Relaxed structures: YScInN3

Biaxial strain was applied to YScInN3 in the (001) plane. Positive strain is tensile. The atoms and the rest of the lattice relaxed, so that the only stress is the imposed one.

YScInN3 (I4mm), relaxed in LDA (SIESTA):
{"group": "I4mm", "cell": {"a": 3.289, "c": 13.93}, "sites": [["In", "2a", 0, 0, 0.0052], ["N", "2a", 0, 0, 0.1662], ["N", "2a", 0, 0, 0.5046], ["N", "2a", 0, 0, 0.8233], ["Sc", "2a", 0, 0, 0.6662], ["Y", "2a", 0, 0, 0.3344]]}

YScInN3 (I4mm), -0.8% biaxial strain in the (001) plane, relaxed in r2SCAN (VASP):
{"group": "I4mm", "cell": {"a": 3.307, "c": 14.166}, "sites": [["In", "2a", 0, 0, 0.0057], ["N", "2a", 0, 0, 0.1653], ["N", "2a", 0, 0, 0.5044], ["N", "2a", 0, 0, 0.8244], ["Sc", "2a", 0, 0, 0.6658], ["Y", "2a", 0, 0, 0.3344]]}

YScInN3 (I4mm), -0.8% biaxial strain in the (001) plane, relaxed in PBEsol (Quantum ESPRESSO):
{"group": "I4mm", "cell": {"a": 3.278, "c": 14.121}, "sites": [["In", "2a", 0, 0, 0.0068], ["N", "2a", 0, 0, 0.1658], ["N", "2a", 0, 0, 0.504], ["N", "2a", 0, 0, 0.822], ["Sc", "2a", 0, 0, 0.6668], ["Y", "2a", 0, 0, 0.3347]]}

YScInN3 (I4mm), -0.8% biaxial strain in the (001) plane, relaxed in LDA (SIESTA):
{"group": "I4mm", "cell": {"a": 3.263, "c": 14.032}, "sites": [["In", "2a", 0, 0, 0.0063], ["N", "2a", 0, 0, 0.1662], ["N", "2a", 0, 0, 0.5041], ["N", "2a", 0, 0, 0.822], ["Sc", "2a", 0, 0, 0.6668], ["Y", "2a", 0, 0, 0.3346]]}

YScInN3 (I4mm), +0.8% biaxial strain in the (001) plane, relaxed in r2SCAN (VASP):
{"group": "I4mm", "cell": {"a": 3.36, "c": 13.974}, "sites": [["In", "2a", 0, 0, 0.004], ["N", "2a", 0, 0, 0.1653], ["N", "2a", 0, 0, 0.5052], ["N", "2a", 0, 0, 0.8269], ["Sc", "2a", 0, 0, 0.6645], ["Y", "2a", 0, 0, 0.3342]]}

YScInN3 (I4mm), +0.8% biaxial strain in the (001) plane, relaxed in PBEsol (Quantum ESPRESSO):
{"group": "I4mm", "cell": {"a": 3.331, "c": 13.916}, "sites": [["In", "2a", 0, 0, 0.0046], ["N", "2a", 0, 0, 0.1657], ["N", "2a", 0, 0, 0.505], ["N", "2a", 0, 0, 0.8249], ["Sc", "2a", 0, 0, 0.6655], ["Y", "2a", 0, 0, 0.3343]]}

YScInN3 (I4mm), +0.8% biaxial strain in the (001) plane, relaxed in LDA (SIESTA):
{"group": "I4mm", "cell": {"a": 3.315, "c": 13.841}, "sites": [["In", "2a", 0, 0, 0.0044], ["N", "2a", 0, 0, 0.1662], ["N", "2a", 0, 0, 0.505], ["N", "2a", 0, 0, 0.8244], ["Sc", "2a", 0, 0, 0.6656], ["Y", "2a", 0, 0, 0.3343]]}

YScInN3 (I4mm), +1.6% biaxial strain in the (001) plane, relaxed in r2SCAN (VASP) (doubtful: two programs disagree under PBEsol):
{"group": "I4mm", "cell": {"a": 3.387, "c": 13.891}, "sites": [["In", "2a", 0, 0, 0.0035], ["N", "2a", 0, 0, 0.1652], ["N", "2a", 0, 0, 0.5054], ["N", "2a", 0, 0, 0.8277], ["Sc", "2a", 0, 0, 0.664], ["Y", "2a", 0, 0, 0.3342]]}

YScInN3 (I4mm), +1.6% biaxial strain in the (001) plane, relaxed in PBEsol (Quantum ESPRESSO) (doubtful: two programs disagree under PBEsol):
{"group": "I4mm", "cell": {"a": 3.357, "c": 13.829}, "sites": [["In", "2a", 0, 0, 0.0039], ["N", "2a", 0, 0, 0.1656], ["N", "2a", 0, 0, 0.5053], ["N", "2a", 0, 0, 0.8259], ["Sc", "2a", 0, 0, 0.6649], ["Y", "2a", 0, 0, 0.3343]]}

YScInN3 (I4mm), +1.6% biaxial strain in the (001) plane, relaxed in LDA (SIESTA):
{"group": "I4mm", "cell": {"a": 3.342, "c": 13.763}, "sites": [["In", "2a", 0, 0, 0.0038], ["N", "2a", 0, 0, 0.166], ["N", "2a", 0, 0, 0.5053], ["N", "2a", 0, 0, 0.8253], ["Sc", "2a", 0, 0, 0.6652], ["Y", "2a", 0, 0, 0.3343]]}

YScInN3 (I4mm), +1.6% biaxial strain in the (001) plane, other dimensions held, relaxed in r2SCAN (VASP):
{"group": "I4mm", "cell": {"a": 3.387, "c": 14.066}, "sites": [["In", "2a", 0, 0, 0.0043], ["N", "2a", 0, 0, 0.1652], ["N", "2a", 0, 0, 0.5053], ["N", "2a", 0, 0, 0.8267], ["Sc", "2a", 0, 0, 0.6644], ["Y", "2a", 0, 0, 0.3341]]}

YScInN3 (I4mm), +1.6% biaxial strain in the (001) plane, other dimensions held, relaxed in PBEsol (Quantum ESPRESSO):
{"group": "I4mm", "cell": {"a": 3.357, "c": 14.011}, "sites": [["In", "2a", 0, 0, 0.0051], ["N", "2a", 0, 0, 0.1657], ["N", "2a", 0, 0, 0.505], ["N", "2a", 0, 0, 0.8245], ["Sc", "2a", 0, 0, 0.6655], ["Y", "2a", 0, 0, 0.3342]]}

YScInN3 (I4mm), +1.6% biaxial strain in the (001) plane, other dimensions held, relaxed in LDA (SIESTA):
{"group": "I4mm", "cell": {"a": 3.342, "c": 13.93}, "sites": [["In", "2a", 0, 0, 0.0048], ["N", "2a", 0, 0, 0.1662], ["N", "2a", 0, 0, 0.5051], ["N", "2a", 0, 0, 0.8241], ["Sc", "2a", 0, 0, 0.6657], ["Y", "2a", 0, 0, 0.3341]]}
